Relaxed structures: LaCrF6

Films of LaCrF6 with (001) faces were cut to different thicknesses. Each has the bulk's composition, and bare surfaces. The in-plane lattice was held at the bulk's, and all atoms relaxed.

LaCrF6 (Fm-3m), spin-polarized, relaxed in PBEsol+U (SIESTA):
{"group": "Fm-3m", "cell": {"a": 8.467}, "sites": [["Cr", "4b", 0, 0, 0.5], ["F", "24e", 0, 0, 0.2737], ["La", "4a", 0, 0, 0]]}

The (001) surface of LaCrF6 (Fm-3m), 4.2 Å film, spin-polarized, relaxed in HSE06 (our DFT code):
8
Lattice="5.9883 0 0 0 5.9883 0 0 0 16.8019" pbc="T T F"
F 0 0 6.576
Cr 0 0 8.401
F 1.407 1.407 8.401
F 4.581 1.407 8.401
La 2.994 2.994 8.401
F 1.407 4.581 8.401
F 4.581 4.581 8.401
F 0 0 10.226

The (001) surface of LaCrF6 (Fm-3m), 4.2 Å film, spin-polarized, relaxed in PBEsol (our DFT code):
8
Lattice="5.9549 0 0 0 5.9549 0 0 0 16.8019" pbc="T T F"
F 0 0 6.577
Cr 0 0 8.401
F 1.399 1.399 8.401
F 4.556 1.399 8.401
La 2.977 2.977 8.401
F 1.399 4.556 8.401
F 4.556 4.556 8.401
F 0 0 10.225

The (001) surface of LaCrF6 (Fm-3m), 4.2 Å film, spin-polarized, relaxed in r2SCAN (our DFT code):
8
Lattice="5.9894 0 0 0 5.9894 0 0 0 16.8019" pbc="T T F"
F 0 0 6.571
Cr 0 0 8.401
F 1.403 1.403 8.401
F 4.586 1.403 8.401
La 2.995 2.995 8.401
F 1.403 4.586 8.401
F 4.586 4.586 8.401
F 0 0 10.231

The (001) surface of LaCrF6 (Fm-3m), 4.2 Å film, spin-polarized, relaxed in PBEsol+U (SIESTA):
8
Lattice="5.9841 0 0 0 5.9841 0 0 0 16.8019" pbc="T T F"
F 0 0 6.566
Cr 0 0 8.401
F 1.411 1.411 8.401
F 4.574 1.411 8.401
La 2.992 2.992 8.401
F 1.411 4.574 8.401
F 4.574 4.574 8.401
F 0 0 10.236

The (001) surface of LaCrF6 (Fm-3m), 8.4 Å film, spin-polarized, relaxed in HSE06 (our DFT code):
16
Lattice="5.9883 0 0 0 5.9883 0 0 0 21.0126" pbc="T T F"
F 0 0 6.471
Cr 0 0 8.249
F 1.372 1.372 8.34
F 4.616 1.372 8.34
F 1.372 4.616 8.34
F 4.616 4.616 8.34
La 2.994 2.994 8.532
F 0 0 10.256
F 2.994 2.994 10.756
La 0 0 12.481
F 1.622 1.622 12.672
F 4.366 1.622 12.672
F 1.622 4.366 12.672
F 4.366 4.366 12.672
Cr 2.994 2.994 12.763
F 2.994 2.994 14.541

The (001) surface of LaCrF6 (Fm-3m), 8.4 Å film, spin-polarized, relaxed in PBEsol (our DFT code):
16
Lattice="5.9549 0 0 0 5.9549 0 0 0 21.0126" pbc="T T F"
F 0 0 6.484
Cr 0 0 8.259
F 1.367 1.367 8.341
F 4.588 1.367 8.341
F 1.367 4.588 8.341
F 4.588 4.588 8.341
La 2.977 2.977 8.543
F 0 0 10.259
F 2.977 2.977 10.753
La 0 0 12.47
F 1.611 1.611 12.672
F 4.344 1.611 12.672
F 1.611 4.344 12.672
F 4.344 4.344 12.672
Cr 2.977 2.977 12.753
F 2.977 2.977 14.529

The (001) surface of LaCrF6 (Fm-3m), 8.4 Å film, spin-polarized, relaxed in r2SCAN (our DFT code):
16
Lattice="5.9894 0 0 0 5.9894 0 0 0 21.0126" pbc="T T F"
F 0 0 6.479
Cr 0 0 8.262
F 1.37 1.37 8.349
F 4.62 1.37 8.349
F 1.37 4.62 8.349
F 4.62 4.62 8.349
La 2.995 2.995 8.521
F 0 0 10.263
F 2.995 2.995 10.75
La 0 0 12.492
F 1.625 1.625 12.664
F 4.364 1.625 12.664
F 1.625 4.364 12.664
F 4.364 4.364 12.664
Cr 2.995 2.995 12.75
F 2.995 2.995 14.534

The (001) surface of LaCrF6 (Fm-3m), 8.4 Å film, spin-polarized, relaxed in PBEsol+U (SIESTA):
16
Lattice="5.9841 0 0 0 5.9841 0 0 0 21.0126" pbc="T T F"
F 0 0 6.449
Cr 0 0 8.241
F 1.378 1.378 8.328
F 4.606 1.378 8.328
F 1.378 4.606 8.328
F 4.606 4.606 8.328
La 2.992 2.992 8.536
F 0 0 10.246
F 2.992 2.992 10.767
La 0 0 12.477
F 1.614 1.614 12.684
F 4.37 1.614 12.684
F 1.614 4.37 12.684
F 4.37 4.37 12.684
Cr 2.992 2.992 12.772
F 2.992 2.992 14.564

The (001) surface of LaCrF6 (Fm-3m), 12.6 Å film, spin-polarized, relaxed in HSE06 (our DFT code):
24
Lattice="5.9883 0 0 0 5.9883 0 0 0 25.2234" pbc="T T F"
F 0 0 6.527
Cr 0 0 8.315
F 1.375 1.375 8.367
F 4.613 1.375 8.367
F 1.375 4.613 8.367
F 4.613 4.613 8.367
La 2.994 2.994 8.453
F 0 0 10.296
F 2.994 2.994 10.701
La 0 0 12.612
F 1.652 1.652 12.612
F 4.337 1.652 12.612
Cr 2.994 2.994 12.612
F 1.652 4.337 12.612
F 4.337 4.337 12.612
F 2.994 2.994 14.523
F 0 0 14.927
La 2.994 2.994 16.771
Cr 0 0 16.908
F 1.375 1.375 16.856
F 4.613 1.375 16.856
F 1.375 4.613 16.856
F 4.613 4.613 16.856
F 0 0 18.696

The (001) surface of LaCrF6 (Fm-3m), 12.6 Å film, spin-polarized, relaxed in PBEsol (our DFT code):
24
Lattice="5.9549 0 0 0 5.9549 0 0 0 25.2234" pbc="T T F"
F 0 0 6.552
Cr 0 0 8.338
F 1.369 1.369 8.38
F 4.586 1.369 8.38
F 1.369 4.586 8.38
F 4.586 4.586 8.38
La 2.977 2.977 8.475
F 0 0 10.313
F 2.977 2.977 10.709
La 0 0 12.612
F 1.64 1.64 12.612
F 4.315 1.64 12.612
Cr 2.977 2.977 12.612
F 1.64 4.315 12.612
F 4.315 4.315 12.612
F 2.977 2.977 14.515
F 0 0 14.91
La 2.977 2.977 16.748
F 1.369 1.369 16.843
F 4.586 1.369 16.843
F 1.369 4.586 16.843
F 4.586 4.586 16.843
Cr 0 0 16.886
F 0 0 18.671

The (001) surface of LaCrF6 (Fm-3m), 12.6 Å film, spin-polarized, relaxed in r2SCAN (our DFT code):
24
Lattice="5.9894 0 0 0 5.9894 0 0 0 25.2234" pbc="T T F"
F 0 0 6.527
Cr 0 0 8.321
F 1.373 1.373 8.372
F 4.617 1.373 8.372
La 2.995 2.995 8.446
F 1.373 4.617 8.372
F 4.617 4.617 8.372
F 0 0 10.296
F 2.995 2.995 10.7
La 0 0 12.612
F 1.653 1.653 12.612
F 4.337 1.653 12.612
Cr 2.995 2.995 12.612
F 1.653 4.337 12.612
F 4.337 4.337 12.612
F 2.995 2.995 14.523
F 0 0 14.927
La 2.995 2.995 16.777
Cr 0 0 16.902
F 1.373 1.373 16.851
F 4.617 1.373 16.851
F 1.373 4.617 16.851
F 4.617 4.617 16.851
F 0 0 18.696

The (001) surface of LaCrF6 (Fm-3m), 12.6 Å film, spin-polarized, relaxed in PBEsol+U (SIESTA):
24
Lattice="5.9841 0 0 0 5.9841 0 0 0 25.2234" pbc="T T F"
F 0 0 6.516
Cr 0 0 8.319
F 1.38 1.38 8.363
F 4.604 1.38 8.363
La 2.992 2.992 8.447
F 1.38 4.604 8.363
F 4.604 4.604 8.363
F 0 0 10.302
F 2.992 2.992 10.695
La 0 0 12.612
F 1.644 1.644 12.612
F 4.34 1.644 12.612
Cr 2.992 2.992 12.612
F 1.644 4.34 12.612
F 4.34 4.34 12.612
F 2.992 2.992 14.528
F 0 0 14.921
La 2.992 2.992 16.776
Cr 0 0 16.905
F 1.38 1.38 16.861
F 4.604 1.38 16.861
F 1.38 4.604 16.861
F 4.604 4.604 16.861
F 0 0 18.707
